Relaxed structures: LaTe3

In a sheet of LaTe3, a fraction x of the La atoms was replaced by Lu. Every composition used one cell of 16 atoms with 4 of these sites, and the atoms and the in-plane lattice relaxed.

A sheet of La3LuTe12, relaxed in PBE (VASP):
16
Lattice="4.3924 -4.3924 0 4.3924 4.3924 0 0 0 22.5202" pbc="T T F"
Te 5.491 -2.165 6.547
Te 3.326 0 6.547
Te 7.655 0 6.547
Te 5.491 2.165 6.547
La 1.098 0 9.135
Lu 5.491 0 9.117
Te 3.294 -2.196 10.021
Te 3.294 2.196 10.021
Te 5.491 0 12.315
Te 1.098 0 12.482
La 3.294 -2.196 13.381
La 3.294 2.196 13.381
Te 5.491 -2.183 16.03
Te 3.308 0 16.03
Te 7.673 0 16.03
Te 5.491 2.183 16.03

A sheet of LaLuTe6, relaxed in PBE (VASP):
16
Lattice="4.3664 -4.3664 0 4.3651 4.3651 0 0 0 22.467" pbc="T T F"
Te 5.443 -2.155 6.569
Te 3.303 -0.015 6.569
Te 7.612 0.013 6.569
Te 5.471 2.154 6.569
La 1.091 0 9.145
Lu 5.457 -0.001 9.144
Te 3.274 2.182 9.999
Te 3.275 -2.183 10.143
Te 5.457 -0.001 12.324
Te 1.091 0 12.468
Lu 3.275 -2.183 13.323
La 3.274 2.182 13.322
Te 5.429 -2.169 15.898
Te 3.289 -0.029 15.898
Te 7.626 0.027 15.898
Te 5.485 2.168 15.898

A sheet of LaLu3Te12, relaxed in PBE (VASP):
16
Lattice="4.3352 -4.3352 0 4.3352 4.3352 0 0 0 22.4138" pbc="T T F"
Te 5.438 -2.168 6.642
Te 3.251 0.019 6.642
Te 7.587 -0.019 6.642
Te 5.4 2.168 6.642
Lu 1.084 0 9.145
Lu 5.419 0 9.145
Te 3.251 -2.168 9.956
Te 3.251 2.168 10.088
Te 1.084 0 12.29
Te 5.419 0 12.29
Lu 3.251 2.168 13.248
La 3.251 -2.168 13.264
Te 5.447 -2.168 15.828
Te 3.251 0.027 15.828
Te 7.587 -0.027 15.828
Te 5.392 2.168 15.828

A sheet of LuTe3, relaxed in PBE (VASP):
16
Lattice="4.3049 -4.3049 0 4.3049 4.3049 0 0 0 22.3605" pbc="T T F"
Te 5.381 -2.152 6.664
Te 3.229 0 6.664
Te 7.533 0 6.664
Te 5.381 2.152 6.664
Lu 1.076 0 9.164
Lu 5.381 0 9.164
Te 3.229 -2.152 10.07
Te 3.229 2.152 10.07
Te 1.076 0 12.29
Te 5.381 0 12.29
Lu 3.229 -2.152 13.197
Lu 3.229 2.152 13.197
Te 5.381 -2.152 15.697
Te 3.229 0 15.697
Te 7.533 0 15.697
Te 5.381 2.152 15.697
